Computed properties of Au2In4Sn (I4mm)

The starting structure is that of In (I4/mmm), with 1/7 of the In replaced by Sn and 2/7 of the In replaced by Au in one ordered arrangement.

Structure relaxed by r2SCAN in the program VASP. Relaxed separately: PBEsol (VASP) and the machine-learned potential PET-OMat-S.

Computing times, on virtual CPUs of a shared Intel Xeon server
Method | k-points | One run
r2SCAN (VASP) | 11×11×11 | 3.5 min on 8 CPUs
PBEsol (VASP) | 11×11×11 | 3.2 min on 4 CPUs
TASK (VASP) | 11×11×11 | 18 min on 8 CPUs
PET-OMat-S | n/a | under 1 s on 1 CPU
One run is the wall time to compute the 7-atom cell from scratch, at fixed geometry with those k-points, plus any analysis of its bands, orbitals and charges, which differs between methods.

A machine-learned potential finds that this structure, once disturbed, distorts and gains at least 10 meV per atom. The density of states is a broadened average over interpolated bands, and can be 20% or more from the value at the Fermi level itself. The k-mesh alone can make changes of about 3% in the density of states, so its trend here is hardly resolved.

Property | r2SCAN | PBEsol | PET-OMat-S
Formation energy (eV/atom) | −0.047 | −0.080 | −0.081
Volume per atom (Å³) | 23.32 | 22.61 | 24.58
Density of states at E_F (states/eV per atom) | 0.41 | 0.42 | n/a

It has no band gap in r2SCAN.

At 0 K, PET-OMat-S finds a vibration that is very soft or unstable.

The crystal is tetragonal, I4mm (No. 107), with a = 3.301 Å, c = 29.961 Å. Its sites are In 2a (0, 0, 0.0098), 2a (0, 0, 0.4285), 2a (0, 0, 0.8467), 2a (0, 0, 0.7232); Sn 2a (0, 0, 0.1350); Au 2a (0, 0, 0.2852), 2a (0, 0, 0.5716).